Orthorhombic Ca2PtPdPb4 from first principles

Ca2PtPdPb4 was derived from Ba2PtPdSn4 (Amm2) by replacing Sn by Pb, then replacing Ba by Ca.

We optimised the atoms and lattice with plane-wave r2SCAN in VASP, keeping the symmetry. For comparison we relaxed it with PBEsol (VASP) and the machine-learned potential PET-MAD-S 1.6.

Computing times, on virtual CPUs of a shared Intel Xeon server
Method | k-points | One run
r2SCAN (VASP) | 5×9×9 | not given
r2SCAN (GPAW) | 5×9×9 | 10 min on 8 CPUs
PBEsol (VASP) | 5×9×9 | not given
MS1 (VASP) | 5×9×9 | not given
PET-MAD-S 1.6 | n/a | under 1 s on 1 CPU
PBEsol+DMFT (w2dynamics) | 8×8×4 | not given
One run is the wall time to compute the 8-atom cell from scratch, at fixed geometry with those k-points, plus any analysis of its bands, orbitals and charges, which differs between methods. DMFT's k-points and times are for primitive cells, which can have fewer atoms, and one run covers its bands and all the iterations of its loop.

The density of states is a broadened average over interpolated bands, and can be 20% or more from the value at the Fermi level itself.

The crystal is orthorhombic (Amm2). Its primitive cell in extended XYZ format, in Å:
8
Lattice="7.8183 0 0 0 2.2685 5.691 0 -2.2685 5.691" pbc="T T T"
Pd 0 0 2.942
Pb 1.616 0 7.948
Pb 6.203 0 7.948
Pb 2.286 0 4.732
Pb 5.533 0 4.732
Ca 0 0 11.221
Ca 3.909 0 1.485
Pt 3.909 0 9.777

Property | Method and value
Formation energy (eV/atom) | r2SCAN gives −0.580, PBEsol gives −0.516, PET-MAD-S 1.6 gives −0.572
Volume per atom (Å³) | r2SCAN gives 25.23, PBEsol gives 24.61, PET-MAD-S 1.6 gives 25.35
Bulk modulus (GPa) | PET-MAD-S 1.6 gives 56
Density of states at E_F (states/eV per atom) | r2SCAN gives 0.37, PBEsol gives 0.41

It has no band gap in r2SCAN. Dynamical mean-field theory (PBEsol+DMFT in w2dynamics; U = 5.1 eV and J = 0.7 eV on Pd d) describes the paramagnet at 600 K. Such results depend on U and J. The paramagnet is a Fermi liquid. It has a mass enhancement of 1.0 and no large unscreened d moment.

At 0 K, PET-MAD-S 1.6 finds no imaginary vibration in a supercell of 64 atoms.